Relaxed structures: TiVS4

In strained TiVS4, one V atom in 4 was replaced by Al or Ga. All runs used one cell of 24 atoms, in which the atoms and the lattice normal to the strained plane relaxed.

TiVS4 (P-3m1), under -2.4% of biaxial strain in the (0001) plane, relaxed in PBE+D3(BJ) (VASP):
{"group": "P-3m1", "cell": {"a": 3.181, "c": 11.246}, "sites": [["S", "2d", "1/3", "2/3", 0.1339], ["S", "2d", "1/3", "2/3", 0.6291], ["Ti", "1a", 0, 0, 0], ["V", "1b", 0, 0, 0.5]]}

Al substituting for V in TiVS4 (P-3m1), under -2.4% of biaxial strain in the (0001) plane, 1 in 4, spin-polarized, relaxed in PBE+D3(BJ) (VASP):
{"group": "P-3m1", "cell": {"a": 6.362, "c": 11.303}, "sites": [["Al", "1b", 0, 0, 0.5], ["S", "2d", "1/3", "2/3", 0.3711], ["S", "2d", "1/3", "2/3", 0.8666], ["S", "6i", 0.1668, 0.3335, 0.1331], ["S", "6i", 0.1681, 0.3361, 0.6275], ["Ti", "1a", 0, 0, 0], ["Ti", "3e", 0, 0.5, 0], ["V", "3f", 0, 0.5, 0.5]]}

Ga substituting for V in TiVS4 (P-3m1), under -2.4% of biaxial strain in the (0001) plane, 1 in 4, spin-polarized, relaxed in PBE+D3(BJ) (VASP):
{"group": "P-3m1", "cell": {"a": 6.362, "c": 11.332}, "sites": [["Ga", "1b", 0, 0, 0.5], ["S", "2d", "1/3", "2/3", 0.3715], ["S", "2d", "1/3", "2/3", 0.867], ["S", "6i", 0.1668, 0.3335, 0.1328], ["S", "6i", 0.1715, 0.3429, 0.6288], ["Ti", "1a", 0, 0, 0], ["Ti", "3e", 0, 0.5, 0], ["V", "3f", 0, 0.5, 0.5]]}
